Relaxed structures: Ge4Si

In Ge4Si, one Si atom in 6 (site 2 of 2) was replaced by B, P or Sn. All runs used one cell of 30 atoms, in which the atoms and the lattice relaxed.

Ge4Si (Cm), relaxed in r2SCAN (our DFT code):
{"group": "Cm", "cell": {"a": 13.18, "b": 3.975, "c": 9.734, "beta": 119.48}, "sites": [["Ge", "2a", 0.0023, 0, 0.2506], ["Ge", "2a", 0.0998, 0.5, 0.6447], ["Ge", "2a", 0.1972, 0, 0.0485], ["Ge", "2a", 0.2001, 0, 0.7985], ["Ge", "2a", 0.2973, 0.5, 0.4502], ["Ge", "2a", 0.2999, 0.5, 0.2], ["Ge", "2a", 0.4, 0, 0.6015], ["Ge", "2a", 0.4036, 0, 0.8561], ["Si", "2a", 0.0006, 0, 0.0022], ["Si", "2a", 0.0992, 0.5, 0.3977]]}

Ge4Si (Cm), relaxed in PBEsol (our DFT code):
{"group": "Cm", "cell": {"a": 13.172, "b": 3.974, "c": 9.728, "beta": 119.48}, "sites": [["Ge", "2a", 0.0023, 0, 0.2506], ["Ge", "2a", 0.0997, 0.5, 0.6444], ["Ge", "2a", 0.1972, 0, 0.0484], ["Ge", "2a", 0.2001, 0, 0.7983], ["Ge", "2a", 0.2972, 0.5, 0.4503], ["Ge", "2a", 0.2999, 0.5, 0.2], ["Ge", "2a", 0.4, 0, 0.6017], ["Ge", "2a", 0.4038, 0, 0.8565], ["Si", "2a", 0.0007, 0, 0.0024], ["Si", "2a", 0.0991, 0.5, 0.3974]]}

Ge4Si (Cm), relaxed in AM05 (VASP):
{"group": "Cm", "cell": {"a": 13.236, "b": 3.993, "c": 9.776, "beta": 119.48}, "sites": [["Ge", "2a", 0.0024, 0, 0.2506], ["Ge", "2a", 0.0997, 0.5, 0.6442], ["Ge", "2a", 0.197, 0, 0.0484], ["Ge", "2a", 0.2001, 0, 0.7982], ["Ge", "2a", 0.2971, 0.5, 0.4503], ["Ge", "2a", 0.2999, 0.5, 0.2], ["Ge", "2a", 0.4, 0, 0.6017], ["Ge", "2a", 0.4039, 0, 0.8567], ["Si", "2a", 0.0007, 0, 0.0025], ["Si", "2a", 0.0991, 0.5, 0.3973]]}

Ge4Si (Cm), relaxed in HISS (our DFT code):
{"group": "Cm", "cell": {"a": 13.115, "b": 3.954, "c": 9.688, "beta": 119.48}, "sites": [["Ge", "2a", 0.0021, 0, 0.2505], ["Ge", "2a", 0.0997, 0.5, 0.6449], ["Ge", "2a", 0.1973, 0, 0.0486], ["Ge", "2a", 0.2001, 0, 0.7986], ["Ge", "2a", 0.2974, 0.5, 0.4502], ["Ge", "2a", 0.3, 0.5, 0.2], ["Ge", "2a", 0.4001, 0, 0.6015], ["Ge", "2a", 0.4034, 0, 0.8557], ["Si", "2a", 0.0006, 0, 0.0022], ["Si", "2a", 0.0992, 0.5, 0.3978]]}

Ge4Si (Cm), relaxed in HSE06 (our DFT code):
{"group": "Cm", "cell": {"a": 13.203, "b": 3.981, "c": 9.753, "beta": 119.49}, "sites": [["Ge", "2a", 0.0022, 0, 0.2505], ["Ge", "2a", 0.0997, 0.5, 0.6445], ["Ge", "2a", 0.1972, 0, 0.0484], ["Ge", "2a", 0.2001, 0, 0.7984], ["Ge", "2a", 0.2972, 0.5, 0.4502], ["Ge", "2a", 0.3, 0.5, 0.2], ["Ge", "2a", 0.4, 0, 0.6016], ["Ge", "2a", 0.4037, 0, 0.8563], ["Si", "2a", 0.0007, 0, 0.0024], ["Si", "2a", 0.0992, 0.5, 0.3976]]}

B substituting for Si (site 2 of 2) in Ge4Si (Cm), 1 in 6, relaxed in r2SCAN (our DFT code):
30
Lattice="-6.5334 -5.8916 -0.0141 -6.5334 5.8916 -0.0141 4.7334 0 -8.397" pbc="T T T"
Si 4.706 0 -8.379
Si -1.799 -1.948 -8.331
Si -1.799 1.948 -8.331
Ge 0.569 -1.96 -8.01
Ge -5.997 0 -8.005
Ge 0.569 1.96 -8.01
Ge -5.294 -1.955 -6.726
Ge 1.126 0 -6.672
Ge -5.294 1.955 -6.726
Ge -9.522 0 -6.303
Ge -2.893 -1.763 -6.178
Ge -2.893 1.763 -6.178
Si -2.394 -3.88 -5.085
B -2.382 0 -5.071
Si -2.394 3.88 -5.085
Ge -0.303 0 -4.654
Ge -6.585 -1.964 -4.644
Ge -6.585 1.964 -4.644
Ge -5.994 -3.964 -3.378
Ge -5.878 0 -3.386
Ge -5.994 3.964 -3.378
Ge -3.426 0 -3.219
Ge -3.573 -3.94 -3.007
Ge -3.573 3.94 -3.007
Ge -2.975 -1.928 -1.754
Ge -2.975 1.928 -1.754
Ge -9.47 0 -1.709
Ge -7.134 -3.9 -1.207
Ge -7.06 0 -1.231
Ge -7.134 3.9 -1.207

B substituting for Si (site 2 of 2) in Ge4Si (Cm), 1 in 6, relaxed in PBEsol (our DFT code):
30
Lattice="-6.5283 -5.8853 -0.0152 -6.5283 5.8853 -0.0152 4.7283 0 -8.3901" pbc="T T T"
Si 4.697 0 -8.374
Si -1.8 -1.948 -8.318
Si -1.8 1.948 -8.318
Ge 0.569 -1.958 -8.005
Ge -5.998 0 -8
Ge 0.569 1.958 -8.005
Ge -5.286 -1.954 -6.723
Ge 1.121 0 -6.66
Ge -5.286 1.954 -6.723
Ge -9.516 0 -6.299
Ge -2.888 -1.751 -6.168
Ge -2.888 1.751 -6.168
Si -2.394 -3.872 -5.087
B -2.382 0 -5.071
Si -2.394 3.872 -5.087
Ge -6.582 -1.962 -4.643
Ge -0.316 0 -4.65
Ge -6.582 1.962 -4.643
Ge -5.991 -3.964 -3.376
Ge -5.87 0 -3.385
Ge -5.991 3.964 -3.376
Ge -3.418 0 -3.23
Ge -3.57 -3.938 -3.008
Ge -3.57 3.938 -3.008
Ge -2.976 -1.923 -1.759
Ge -2.976 1.923 -1.759
Ge -9.457 0 -1.706
Ge -7.131 -3.893 -1.205
Ge -7.047 0 -1.228
Ge -7.131 3.893 -1.205

B substituting for Si (site 2 of 2) in Ge4Si (Cm), 1 in 6, relaxed in HSE06 (our DFT code):
30
Lattice="-6.539 -5.9103 0.006 -6.539 5.9103 0.006 4.7634 0 -8.429" pbc="T T T"
Si 4.731 0 -8.407
Si -1.78 -1.953 -8.337
Si -1.78 1.953 -8.337
Ge 0.598 -1.965 -8.034
Ge -5.973 0 -8.007
Ge 0.598 1.965 -8.034
Ge -5.282 -1.964 -6.722
Ge 1.139 0 -6.685
Ge -5.282 1.964 -6.722
Ge -9.507 0 -6.289
Ge -2.869 -1.764 -6.181
Ge -2.869 1.764 -6.181
Si -2.385 -3.891 -5.087
B -2.377 0 -5.072
Si -2.385 3.891 -5.087
Ge -0.291 0 -4.666
Ge -6.571 -1.97 -4.637
Ge -6.571 1.97 -4.637
Ge -5.993 -3.977 -3.362
Ge -5.876 0 -3.37
Ge -5.993 3.977 -3.362
Ge -3.412 0 -3.224
Ge -3.561 -3.952 -3.006
Ge -3.561 3.952 -3.006
Ge -2.979 -1.932 -1.749
Ge -9.476 0 -1.681
Ge -2.979 1.932 -1.749
Ge -7.13 -3.912 -1.187
Ge -7.055 0 -1.212
Ge -7.13 3.912 -1.187

P substituting for Si (site 2 of 2) in Ge4Si (Cm), 1 in 6, relaxed in r2SCAN (our DFT code):
30
Lattice="-6.5857 -6.0116 0.0051 -6.5857 6.0116 0.0051 4.7962 0 -8.4463" pbc="T T T"
Si -1.775 -1.994 -8.42
Si 4.786 0 -8.428
Si -1.775 1.994 -8.42
Ge 0.591 -2.004 -8.038
Ge -6.013 0 -8.028
Ge 0.591 2.004 -8.038
Ge -5.383 -1.993 -6.753
Ge 1.189 0 -6.772
Ge -5.383 1.993 -6.753
Ge -2.954 -2.028 -6.317
Ge -9.556 0 -6.317
Ge -2.954 2.028 -6.317
Si -2.392 -4.02 -5.079
P -2.394 0 -5.09
Si -2.392 4.02 -5.079
Ge -6.622 -2.001 -4.638
Ge -0.029 0 -4.629
Ge -6.622 2.001 -4.638
Ge -6.016 -3.993 -3.354
Ge -5.99 0 -3.381
Ge -6.016 3.993 -3.354
Ge -3.581 -4.026 -3.003
Ge -3.563 0 -2.985
Ge -3.581 4.026 -3.003
Ge -2.976 -2.023 -1.72
Ge -9.564 0 -1.696
Ge -2.976 2.023 -1.72
Ge -7.168 -4.002 -1.187
Ge -7.149 0 -1.205
Ge -7.168 4.002 -1.187

P substituting for Si (site 2 of 2) in Ge4Si (Cm), 1 in 6, relaxed in PBEsol (our DFT code):
30
Lattice="-6.5905 -5.9919 0.0034 -6.5905 5.9919 0.0034 4.7974 0 -8.4604" pbc="T T T"
Si -1.776 -1.985 -8.43
Si 4.784 0 -8.438
Si -1.776 1.985 -8.43
Ge 0.592 -1.999 -8.057
Ge -6.024 0 -8.051
Ge 0.592 1.999 -8.057
Ge -5.39 -1.984 -6.766
Ge 1.185 0 -6.78
Ge -5.39 1.984 -6.766
Ge -2.958 -2.011 -6.33
Ge -9.567 0 -6.331
Ge -2.958 2.011 -6.33
Si -2.393 -4.004 -5.089
P -2.391 0 -5.098
Si -2.393 4.004 -5.089
Ge -6.63 -1.996 -4.651
Ge -6.63 1.996 -4.651
Ge -0.033 0 -4.636
Ge -6.024 -3.979 -3.353
Ge -5.994 0 -3.388
Ge -6.024 3.979 -3.353
Ge -3.586 -4.015 -3.016
Ge -3.562 0 -2.999
Ge -3.586 4.015 -3.016
Ge -2.977 -2.019 -1.727
Ge -9.567 0 -1.703
Ge -2.977 2.019 -1.727
Ge -7.176 -3.987 -1.185
Ge -7.151 0 -1.21
Ge -7.176 3.987 -1.185

P substituting for Si (site 2 of 2) in Ge4Si (Cm), 1 in 6, relaxed in HSE06 (our DFT code):
30
Lattice="-6.61 -5.9878 0.0008 -6.61 5.9878 0.0008 4.8084 0 -8.4831" pbc="T T T"
Si -1.786 -1.98 -8.455
Si -8.42 0 -8.453
Si -1.786 1.98 -8.455
Ge 0.585 -1.999 -8.082
Ge -6.043 0 -8.079
Ge 0.585 1.999 -8.082
Ge -5.408 -1.984 -6.785
Ge 1.191 0 -6.801
Ge -5.408 1.984 -6.785
Ge -2.974 -2.015 -6.352
Ge -9.597 0 -6.352
Ge -2.974 2.015 -6.352
Si -2.4 -4.002 -5.102
P -2.4 0 -5.113
Si -2.4 4.002 -5.102
Ge -6.652 -1.998 -4.667
Ge -0.037 0 -4.655
Ge -6.652 1.998 -4.667
Ge -6.038 -3.981 -3.364
Ge -6.015 0 -3.4
Ge -6.038 3.981 -3.364
Ge -3.596 -4.005 -3.026
Ge -3.578 0 -3.012
Ge -3.596 4.005 -3.026
Ge -2.983 -2.013 -1.728
Ge -9.6 0 -1.715
Ge -2.983 2.013 -1.728
Ge -7.197 -3.984 -1.192
Ge -7.181 0 -1.222
Ge -7.197 3.984 -1.192

Sn substituting for Si (site 2 of 2) in Ge4Si (Cm), 1 in 6, relaxed in r2SCAN (our DFT code):
30
Lattice="-6.6349 -6.0042 0.0009 -6.6349 6.0042 0.0009 4.8266 0 -8.5302" pbc="T T T"
Si -8.419 0 -8.509
Ge 0.544 -2.005 -8.102
Ge -6.05 0 -8.114
Ge 0.544 2.005 -8.102
Ge 1.247 0 -6.851
Ge -5.46 -2.015 -6.826
Ge -5.46 2.015 -6.826
Ge -3.033 -2.136 -6.48
Ge -3.033 2.136 -6.48
Ge -9.594 0 -6.401
Si -2.408 -4.028 -5.14
Sn -2.412 0 -5.141
Si -2.408 4.028 -5.14
Ge -6.67 -2 -4.681
Ge 0.137 0 -4.679
Ge -6.67 2 -4.681
Ge -5.999 -3.991 -3.398
Ge -6.084 0 -3.365
Ge -5.999 3.991 -3.398
Ge -3.575 -3.982 -3.022
Ge -3.575 3.982 -3.022
Ge -3.682 0 -2.883
Ge -3.003 -2.01 -1.671
Ge -9.664 0 -1.723
Ge -3.003 2.01 -1.671
Ge -7.203 -4.026 -1.248
Ge -7.268 0 -1.215
Ge -7.203 4.026 -1.248
Si -6.653 -2.02 -0.021
Si -6.653 2.02 -0.021

Sn substituting for Si (site 2 of 2) in Ge4Si (Cm), 1 in 6, relaxed in PBEsol (our DFT code):
30
Lattice="-6.6309 -6.0016 0.0007 -6.6309 6.0016 0.0007 4.8234 0 -8.5254" pbc="T T T"
Si -8.412 0 -8.501
Ge 0.541 -2.004 -8.097
Ge -6.045 0 -8.11
Ge 0.541 2.004 -8.097
Ge 1.248 0 -6.851
Ge -5.459 -2.013 -6.821
Ge -5.459 2.013 -6.821
Ge -3.031 -2.137 -6.478
Ge -3.031 2.137 -6.478
Ge -9.588 0 -6.397
Si -2.407 -4.027 -5.138
Sn -2.41 0 -5.14
Si -2.407 4.027 -5.138
Ge -6.668 -1.998 -4.676
Ge 0.139 0 -4.678
Ge -6.668 1.998 -4.676
Ge -5.996 -3.989 -3.396
Ge -6.082 0 -3.36
Ge -5.996 3.989 -3.396
Ge -3.572 -3.978 -3.022
Ge -3.572 3.978 -3.022
Ge -3.679 0 -2.881
Ge -2.999 -2.009 -1.669
Ge -9.661 0 -1.727
Ge -2.999 2.009 -1.669
Ge -7.197 -4.026 -1.245
Ge -7.267 0 -1.212
Ge -7.197 4.026 -1.245
Si -6.65 -2.019 -0.023
Si -6.65 2.019 -0.023

Sn substituting for Si (site 2 of 2) in Ge4Si (Cm), 1 in 6, relaxed in AM05 (VASP):
30
Lattice="-6.6623 -6.0298 0.0007 -6.6623 6.0298 0.0007 4.8462 0 -8.5657" pbc="T T T"
Si -8.453 0 -8.541
Ge 0.544 -2.014 -8.137
Ge -6.076 0 -8.15
Ge 0.544 2.014 -8.137
Ge -5.484 -2.023 -6.854
Ge 1.252 0 -6.882
Ge -5.484 2.023 -6.854
Ge -3.043 -2.145 -6.506
Ge -3.043 2.145 -6.506
Ge -9.633 0 -6.428
Si -2.418 -4.046 -5.163
Sn -2.421 0 -5.165
Si -2.418 4.046 -5.163
Ge -6.701 -2.007 -4.699
Ge 0.135 0 -4.7
Ge -6.701 2.007 -4.699
Ge -6.025 -4.008 -3.411
Ge -6.11 0 -3.377
Ge -6.025 4.008 -3.411
Ge -3.588 -3.998 -3.039
Ge -3.588 3.998 -3.039
Ge -3.694 0 -2.899
Ge -3.013 -2.018 -1.679
Ge -9.705 0 -1.735
Ge -3.013 2.018 -1.679
Ge -7.231 -4.044 -1.249
Ge -7.298 0 -1.216
Ge -7.231 4.044 -1.249
Si -6.681 -2.028 -0.02
Si -6.681 2.028 -0.02

Sn substituting for Si (site 2 of 2) in Ge4Si (Cm), 1 in 6, relaxed in HISS (our DFT code):
30
Lattice="-6.6013 -5.9702 0.0013 -6.6013 5.9702 0.0013 4.8026 0 -8.4886" pbc="T T T"
Si -8.377 0 -8.469
Ge 0.545 -1.993 -8.062
Ge -6.019 0 -8.073
Ge 0.545 1.993 -8.062
Ge -5.431 -2.003 -6.792
Ge 1.241 0 -6.815
Ge -5.431 2.003 -6.792
Ge -3.018 -2.12 -6.446
Ge -9.548 0 -6.37
Ge -3.018 2.12 -6.446
Si -2.396 -4.005 -5.113
Sn -2.399 0 -5.114
Si -2.396 4.005 -5.113
Ge -6.634 -1.989 -4.658
Ge 0.132 0 -4.656
Ge -6.634 1.989 -4.658
Ge -5.969 -3.969 -3.381
Ge -6.05 0 -3.35
Ge -5.969 3.969 -3.381
Ge -3.56 -3.96 -3.004
Ge -3.56 3.96 -3.004
Ge -3.661 0 -2.872
Ge -2.988 -1.998 -1.664
Ge -9.614 0 -1.712
Ge -2.988 1.998 -1.664
Ge -7.169 -4.001 -1.244
Ge -7.23 0 -1.213
Ge -7.169 4.001 -1.244
Si -6.618 -2.008 -0.019
Si -6.618 2.008 -0.019

Sn substituting for Si (site 2 of 2) in Ge4Si (Cm), 1 in 6, relaxed in HSE06 (our DFT code):
30
Lattice="-6.6464 -6.0118 0.0012 -6.6464 6.0118 0.0012 4.8354 0 -8.5462" pbc="T T T"
Si -8.434 0 -8.524
Ge 0.545 -2.007 -8.118
Ge -6.061 0 -8.129
Ge 0.545 2.007 -8.118
Ge 1.25 0 -6.863
Ge -5.469 -2.017 -6.838
Ge -5.469 2.017 -6.838
Ge -3.037 -2.137 -6.49
Ge -3.037 2.137 -6.49
Ge -9.611 0 -6.413
Sn -2.415 0 -5.15
Si -2.412 -4.033 -5.15
Si -2.412 4.033 -5.15
Ge -6.682 -2.002 -4.689
Ge 0.134 0 -4.688
Ge -6.682 2.002 -4.689
Ge -6.01 -3.996 -3.403
Ge -6.094 0 -3.371
Ge -6.01 3.996 -3.403
Ge -3.582 -3.987 -3.028
Ge -3.582 3.987 -3.028
Ge -3.687 0 -2.891
Ge -3.008 -2.012 -1.675
Ge -9.68 0 -1.726
Ge -3.008 2.012 -1.675
Ge -7.216 -4.03 -1.249
Ge -7.28 0 -1.217
Ge -7.216 4.03 -1.249
Si -6.664 -2.022 -0.019
Si -6.664 2.022 -0.019
